Triclinic Ba2CuAgO8 from first principles

Ba2CuAgO8 was modelled from BaCuO4 (P-1) by replacing 50% of the Cu by Ag in an ordered pattern.

How was it computed?
Structure relaxed by HSE06 in our DFT code. Relaxed separately: r2SCAN (our DFT code) and local-orbital LDA+U (SIESTA; U = 5 eV on Cu 3d).

Computing times, on virtual CPUs of a shared AMD EPYC server
Method | k-points | One run
HSE06 (our DFT code) | 3×3×3 | 79 s on 1 CPU
r2SCAN (our DFT code) | 5×4×4 | 1.9 min on 1 CPU
LDA+U (SIESTA) | 5×4×4 | not given
LAK (VASP) | 5×4×4 | not given
MS0 (VASP) | 5×4×4 | not given
LC-ωPBE (our DFT code) | 3×3×3 | 2.2 min on 1 CPU
One run is the wall time to compute the 12-atom cell from scratch, at fixed geometry with those k-points, plus any analysis of its bands, orbitals and charges, which differs between methods. Semilocal runs correct the energies, forces and stresses of HSE06 (our DFT code) and LC-ωPBE (our DFT code) for a coarse k-mesh, and a single run's time leaves them out.

The HSE06 k-mesh is coarse, which can put its gap about 0.05 eV off.

Where are the atoms?
The crystal is triclinic (P1). Its primitive cell in POSCAR format:
Ba2CuAgO8
1.0
4.7548 -0.0019 0.0342
0.2225 6.1076 -0.0188
0.0883 1.4237 6.3186
O Ag Cu Ba
8 1 1 2
Direct
0.0614 0.7063 0.5015
0.9063 0.3158 0.4729
0.2584 0.0925 0.8061
0.7407 0.8838 0.1941
0.331 0.6061 0.0887
0.6878 0.3856 0.9265
0.5049 0.5193 0.8173
0.5132 0.4819 0.2054
0.1876 0.4006 0.6593
0.811 0.6069 0.3355
0.2342 0.0708 0.2188
0.7636 0.9304 0.7738

Ba has 6 O at 2.59 to 2.87 Å; Cu has 4 O at 1.76 to 1.92 Å; Ag has 4 O at 1.94 to 2.08 Å.

What does the calculation predict?
Property | HSE06 | r2SCAN | LDA+U
Band gap (eV) | 2.25 | 0.97 | 0.82
Formation energy (eV/atom) | −0.910 | −1.152 | n/a
Volume per atom (Å³) | 15.30 | 15.09 | 14.14

In HSE06 the gap is indirect. LC-ωPBE typically makes a semiconductor's gap 4.5 eV too wide. The hybrid LC-ωPBE in our DFT code disagrees on the band gap, giving 7.80 eV. The machine-learned potential MACE-MPA-0 has no result, as it relaxes the crystal to another structure.

What is known of its stability?
At 0 K, HSE06 finds no imaginary vibration at the zone centre. Its HSE06 energy of mixing from BaCuO4 and BaAgO4 in the P-1 structure is +4 meV/atom.